Relaxed structures: Fe4CoNi

Shear strain was applied to Fe4CoNi between [100] and [010]. The strain is the decrease of the right angle between them, in hundredths of a radian. Indices refer to the conventional cell of the ordered crystal (Pm). Only the atoms relaxed in the strained cells.

Fe4CoNi (Pm), +2.25% shear strain between [100] and [010], spin-polarized, relaxed in PBEsol (GPAW):
6
Lattice="-2.4284 -0.0273 0.0004 -0.0448 -3.9782 0 -0.0284 -0.0003 6.8718" pbc="T T T"
Fe -1.673 -2.004 1.144
Ni -0.84 -3.986 2.289
Fe -2.437 -2.019 3.446
Co -1.666 -0.022 4.584
Fe -0.862 -2 5.724
Fe -2.493 -4.004 6.865

Fe4CoNi (Pm), +4.5% shear strain between [100] and [010], spin-polarized, relaxed in PBEsol (GPAW):
6
Lattice="-2.4284 -0.0546 0.0004 -0.0895 -3.9782 0 -0.0284 -0.0006 6.8718" pbc="T T T"
Fe -1.694 -2.019 1.145
Ni -0.883 -3.993 2.289
Fe -2.46 -2.048 3.446
Co -1.667 -0.045 4.584
Fe -0.885 -2.01 5.724
Fe -2.537 -4.029 6.865

Fe4CoNi (Pm), +6.75% shear strain between [100] and [010], spin-polarized, relaxed in PBEsol (GPAW):
6
Lattice="-2.4284 -0.0819 0.0004 -0.1343 -3.9782 0 -0.0284 -0.0009 6.8718" pbc="T T T"
Fe -1.715 -2.034 1.145
Ni -0.926 -4 2.29
Fe -2.485 -2.078 3.445
Co -1.669 -0.068 4.583
Fe -0.908 -2.021 5.724
Fe -2.581 -4.054 6.865
